Crystal record: CuInTe2 (C2/m)

CuInTe2 was derived from CuInS2 (C2/m; itself made from FeO by substitution) by replacing S by Te.

How was it computed?
VASP relaxed the cell in PBE, with PBE PAW potentials (Cu, In_d, Te), a 500 eV cutoff, Gaussian smearing of 0.1 eV. A copy was also relaxed with the machine-learned potential PET-MAD-S 1.6.

Computing times, on virtual CPUs of a shared server
Method | k-points | One run
PBE (VASP) | 12×12×6 | 3.9 min on 4 CPUs
PET-MAD-S 1.6 | n/a | under 1 s on 1 CPU
One run is the wall time to compute the 4-atom cell from scratch, at fixed geometry with those k-points, plus any analysis of its bands, orbitals and charges, which differs between methods.

The relaxed crystal lies within 0.1 Å of the higher symmetry R-3m. In a test of crystals so near a higher symmetry, about one in twenty had stopped over 1 meV per atom short of its minimum. The density of states is a broadened average over interpolated bands, and can be 20% or more from the value at the Fermi level itself. The Fermi velocity is from interpolated bands, which at times puts it 10 to 20% too low.

Where are the atoms?
The crystal is monoclinic (C2/m). Its primitive cell in POSCAR format:
CuInTe2
1.0
3.5974 -2.0714 -0.0197
3.5974 2.0714 -0.0197
-2.3645 0 6.8284
Te Cu In
2 1 1
Direct
0.2635 0.2635 0.7848
0.7365 0.7365 0.2152
0 0 0
0.5 0.5 0.5

What does the calculation predict?
Property | PBE | PET-MAD-S 1.6
Formation energy (eV/atom) | −0.115 | −0.182
Volume per atom (Å³) | 25.39 | 24.79
Bulk modulus (GPa) | n/a | 55
Density of states at E_F (states/eV per atom) | 0.66 | n/a
Highest phonon at Γ (cm⁻¹) | n/a | 145
Mean Fermi velocity (10⁵ m/s) | 5.8 | n/a

It has no band gap in PBE, and the states at the Fermi level are mainly Te p and Cu d.

What has been measured?
A sample of this composition has been made, with a cell that fits I-42d (quoted by Xiong et al., 2025).

What is known of its stability?
At 0 K, local-orbital PBE in the program CP2K finds no imaginary vibration at the zone centre.